Relaxed structures: In2Ga3As5

The amount of Si in In2Ga3As5 was varied, by putting it in place of one As atom (site 3 of 5) in cells of 30 and 10 atoms. In each cell the atoms and the lattice relaxed.

Si substituting for As (site 3 of 5) in In2Ga3As5 (R3m), 6.67% Si, relaxed in PBEsol:
30
Lattice="-6.1795 3.5677 0.0309 6.1846 3.5765 -0.0155 2.1233 -1.2259 -16.842" pbc="T T T"
As 0.052 2.346 -14.471
As -4.073 2.351 -14.45
As 4.179 2.359 -14.486
In -2.006 1.158 -13.466
In 2.125 1.164 -13.488
In 0.06 4.722 -13.472
As 2.112 1.163 -10.866
As 0.054 4.734 -10.851
As -2.006 1.158 -10.841
Ga 0.066 -0.038 -10.071
Ga -2.004 3.54 -10.08
Ga 2.117 3.542 -10.096
Si 0.012 -0.007 -7.694
As -2.043 3.559 -7.631
As 2.081 3.566 -7.646
In 0.032 2.297 -6.687
In -4.145 2.393 -6.671
In 4.212 2.4 -6.702
As 0.001 2.394 -4.052
As 4.112 2.378 -4.067
As -4.116 2.377 -4.033
Ga -2.047 1.182 -3.297
Ga 2.056 1.188 -3.304
Ga 0.005 4.769 -3.288
As -2.059 1.189 -0.834
As 2.06 1.191 -0.843
As 0.003 4.764 -0.828
Ga 0.005 -0.003 -0.081
Ga -2.055 3.567 -0.07
Ga 2.068 3.573 -0.085

Si substituting for As (site 3 of 5) in In2Ga3As5 (R3m), 20% Si, relaxed in PBEsol:
10
Lattice="2.0374 -3.5288 0 -2.0374 -3.5288 0 0 2.3525 -17.0859" pbc="T T T"
As 0 -4.705 -14.719
In 0 -2.353 -13.667
As 0 -2.353 -11.055
Ga 0 0 -10.232
Si 0 0 -7.832
In 0 -4.705 -6.741
As 0 -4.705 -4.112
Ga 0 -2.353 -3.322
As 0 -2.353 -0.859
Ga 0 0 -0.076
